Orthorhombic FeCdSi5 from first principles

This crystal was built from FeAl6 (Cmcm) by replacing 16.7% of the Al by Cd in an ordered pattern, then replacing Al by Si.

We optimised the atoms and lattice with plane-wave r2SCAN in VASP, keeping the symmetry. For comparison we relaxed it with PBEsol (VASP) and optPBE-vdW (VASP).

Computing times, on virtual CPUs of a shared Intel Xeon server
Method | k-points | One run
r2SCAN (VASP) | 6×6×4 | not given
PBEsol (VASP) | 6×6×4 | not given
optPBE-vdW (VASP) | 6×6×4 | not given
PBEsol+DMFT (w2dynamics) | 6×6×6 | 7.7 min on 8 CPUs
One run is the wall time to compute the 14-atom cell from scratch, at fixed geometry with those k-points, plus any analysis of its bands, orbitals and charges, which differs between methods. DMFT's k-points and times are for primitive cells, which can have fewer atoms, and one run covers its bands and all the iterations of its loop.

The cell's proportions changed by 37% as it relaxed. A machine-learned potential finds that this structure, once disturbed, distorts and gains at least 69 meV per atom. The properties listed below are for a state with no moment on Fe. optPBE-vdW is a nonlocal van der Waals functional whose exchange was fitted to molecular dimers. The density of states is a broadened average over interpolated bands, and can be 20% or more from the value at the Fermi level itself.

The crystal is orthorhombic (Ama2). Its primitive cell in extended XYZ format, in Å:
14
Lattice="4.0815 -3.7517 0 4.0815 3.7517 0 0 0 7.1254" pbc="T T T"
Si 1.569 0 0
Si 7.328 0 0
Si 7.328 0 3.563
Si 1.569 0 3.563
Si 3.682 -1.213 0.211
Si 3.682 1.213 6.915
Si 3.682 1.213 3.773
Si 3.682 -1.213 3.352
Si 2.355 -2.055 5.344
Si 2.355 2.055 1.781
Cd 5.555 1.404 1.781
Cd 5.555 -1.404 5.344
Fe 4.402 -2.692 1.781
Fe 4.402 2.692 5.344

Property | r2SCAN | PBEsol | optPBE-vdW
Formation energy (eV/atom) | 0.322 | 0.086 | 0.257
Volume per atom (Å³) | 15.59 | 15.25 | 16.23
Density of states within 0.4 eV of E_F (states/eV per atom) | 0.46 | 0.49 | 0.53

It has no band gap in r2SCAN, and the states at the Fermi level are mainly Fe d and Si p. The machine-learned potential PET-OMat-S has no result, as it relaxes the crystal to another structure. Dynamical mean-field theory (PBEsol+DMFT in w2dynamics; U = 6.6 eV and J = 0.82 eV on Fe d) describes the paramagnet at 600 K. Such results depend on U and J. The paramagnet is a Fermi liquid. It has a mass enhancement of 1.2 and no large unscreened d moment.

In r2SCAN it is unstable against its elements.